Relaxed structures: SnTe

In SnTe, one Sn atom in 16 was replaced by Fe or Tl. All runs used one cell of 32 atoms, in which the atoms and the lattice relaxed.

SnTe (Fm-3m), relaxed in PBEsol:
{"group": "Fm-3m", "cell": {"a": 6.29}, "sites": [["Sn", "4a", 0, 0, 0], ["Te", "4b", 0, 0, 0.5]]}

Fe substituting for Sn in SnTe (Fm-3m), 1 in 16, spin-polarized, relaxed in PBEsol:
32
Lattice="-6.2362 -6.2362 -6.2416 -6.2362 -6.2362 6.2417 -6.24 6.2401 -6.2417" pbc="T T T"
Te -12.476 -3.116 -6.251
Te -9.357 0.002 -6.251
Fe -6.234 -6.234 -6.239
Sn -9.336 -3.135 -6.249
Te -6.237 -6.237 -3.384
Sn -15.615 -6.235 -3.144
Te -12.474 -6.235 -3.129
Sn -9.334 -6.234 -3.143
Sn -12.475 -3.098 -3.111
Te -9.357 -3.117 -3.131
Sn -6.238 -3.139 -3.144
Sn -9.374 0.003 -3.11
Te -6.238 0.002 -3.129
Sn -6.238 3.142 -3.143
Te -12.476 -9.601 -0.01
Sn -9.371 -9.372 -0.007
Sn -12.474 -6.229 -0.005
Te -9.356 -6.236 -0.009
Sn -6.236 -6.236 0.02
Sn -9.375 -3.097 -0.007
Te -6.237 -3.117 -0.009
Sn -3.101 -3.102 -0.007
Te -12.474 -2.871 -0.01
Te -9.605 0.001 -0.01
Sn -6.233 0.002 -0.005
Te -2.875 0.002 -0.01
Te -9.355 -9.355 3.111
Sn -9.338 -6.235 3.131
Te -9.356 -3.117 3.111
Sn -6.237 -3.134 3.132
Te -3.118 -3.118 3.111
Te -6.237 -6.237 3.347

Tl substituting for Sn in SnTe (Fm-3m), 1 in 16, relaxed in PBEsol:
{"group": "Im-3m", "cell": {"a": 12.568}, "sites": [["Sn", "6b", 0, 0, 0.5], ["Sn", "24h", 0, 0.2493, 0.2493], ["Te", "8c", 0.25, 0.25, 0.25], ["Te", "12d", 0, 0.25, 0.5], ["Te", "12e", 0, 0, 0.2549], ["Tl", "2a", 0, 0, 0]]}

Tl substituting for Sn in SnTe (Fm-3m), 1 in 16, relaxed in r2SCAN:
{"group": "Im-3m", "cell": {"a": 12.74}, "sites": [["Sn", "6b", 0, 0, 0.5], ["Sn", "24h", 0, 0.2494, 0.2494], ["Te", "8c", 0.25, 0.25, 0.25], ["Te", "12d", 0, 0.25, 0.5], ["Te", "12e", 0, 0, 0.2563], ["Tl", "2a", 0, 0, 0]]}
